PbBi2Te4 (I-4m2)

PbBi2Te4 was modelled from GeBi2Te4 (I-4m2; itself made from GeSb2Te4 by substitution) by replacing Ge by Pb.

PBE: plane-wave DFT (our DFT code), gave the structure
PET-MAD-S 1.6: machine-learned potential, relaxed for itself

Computing times, on virtual CPUs of a shared Intel Xeon (Granite Rapids) server
Method | k-points | One run
PBE (our DFT code) | 6×6×6 | 2.4 min on 1 CPU
r2SCAN (VASP) | 6×6×6 | not given
PET-MAD-S 1.6 | n/a | under 1 s on 1 CPU
One run is the wall time to compute the 7-atom cell from scratch, at fixed geometry with those k-points, plus any analysis of its bands, orbitals and charges, which differs between methods.

A machine-learned potential finds that this structure, once disturbed, distorts and gains at least 27 meV per atom.

data_PbBi2Te4
_symmetry_space_group_name_H-M 'I-4m2'
_symmetry_Int_Tables_number 119
_cell_length_a 6.386
_cell_length_b 6.386
_cell_length_c 12.781
_cell_angle_alpha 90
_cell_angle_beta 90
_cell_angle_gamma 90
loop_
_atom_site_label
_atom_site_fract_x
_atom_site_fract_y
_atom_site_fract_z
Pb1 0 0 0
Te1 0.5 0 0.0034
Te2 0 0 0.2558
Bi1 0 0 0.5
Bi2 0.5 0 0.25

Bi has 6 Te at 3.12 to 3.19 Å.

Property | PBE | PET-MAD-S 1.6
Formation energy (eV/atom) | −0.164 | −0.227
Volume per atom (Å³) | 37.23 | 36.66
Highest TO phonon at Γ (cm⁻¹) | 101 | 115

It has no band gap in PBE. The tight-binding model GFN1-xTB disagrees on the volume per atom, giving 32.33 Å³.

At 0 K, PBE finds it unstable, with imaginary vibration at the zone centre (down to 67i cm⁻¹).